Relaxed structures: CuAu2Te4

In CuAu2Te4, one Te atom in 16 (7-fold site) was replaced by Se or Br. All runs used one cell of 28 atoms, in which the atoms and the lattice relaxed.

CuAu2Te4 (C2/m), relaxed in HSE06:
{"group": "C2/m", "cell": {"a": 12.904, "b": 4.256, "c": 7.474, "beta": 124.38}, "sites": [["Au", "4i", 0.2432, 0.5, 0.7379], ["Cu", "2a", 0, 0, 0], ["Te", "4i", 0.1072, 0, 0.4583], ["Te", "4i", 0.1153, 0.5, 0.9525]]}

Se substituting for Te (7-fold site) in CuAu2Te4 (C2/m), 1 in 16, relaxed in PBEsol:
28
Lattice="0 8.4287 0 4.187 4.2144 -6.1138 -8.5547 4.2144 -6.0675" pbc="T T T"
Au -2.198 8.388 -10.64
Au -2.198 12.684 -10.64
Te -4.798 8.426 -9.422
Te -4.798 12.646 -9.422
Te -1.501 10.536 -9.01
Te -1.658 6.322 -8.798
Au -4.326 10.536 -7.716
Au -4.224 6.322 -7.593
Te -6.834 6.322 -6.501
Te -6.933 10.536 -6.486
Cu -1.977 10.536 -6.454
Te -0.516 8.302 -6.445
Te -0.516 12.77 -6.445
Te -3.849 4.104 -5.748
Te 2.618 6.322 -5.697
Te -3.849 8.539 -5.748
Te 2.468 10.536 -5.73
Cu -2.472 6.322 -5.464
Au -0.099 10.536 -4.565
Au 0.001 6.322 -4.516
Te -2.695 10.536 -3.357
Se -2.915 6.322 -3.119
Te 0.425 4.228 -2.793
Te 0.425 8.415 -2.793
Au -2.182 4.222 -1.591
Au -2.182 8.421 -1.591
Cu 0 4.216 -0.037
Cu 0 8.427 -0.037

Br substituting for Te (7-fold site) in CuAu2Te4 (C2/m), 1 in 16, relaxed in PBEsol:
28
Lattice="0 8.4356 0 4.1886 4.2178 -6.0993 -8.6492 4.2178 -6.1153" pbc="T T T"
Au -2.274 8.474 -10.617
Au -2.274 12.615 -10.617
Te -4.941 8.454 -9.482
Te -4.941 12.635 -9.482
Te -1.707 6.327 -8.959
Te -1.801 10.545 -8.76
Au -4.426 6.327 -7.753
Au -4.377 10.545 -7.67
Au 2.021 8.41 -7.629
Au 2.021 12.679 -7.629
Te -6.936 10.545 -6.519
Te -6.963 6.327 -6.449
Te -0.516 8.467 -6.423
Te -0.516 12.622 -6.423
Cu -2.132 6.327 -6.324
Cu -8.604 8.46 -6.172
Cu -8.604 12.629 -6.172
Cu -2.345 10.545 -5.891
Te -3.949 4.269 -5.817
Te -3.949 8.384 -5.817
Te 2.523 10.545 -5.762
Te 2.637 6.327 -5.578
Au -0.029 6.327 -4.582
Au -0.07 10.545 -4.496
Br -2.826 6.327 -3.383
Te -2.78 10.545 -3.234
Te 0.425 4.236 -2.79
Te 0.425 8.417 -2.79
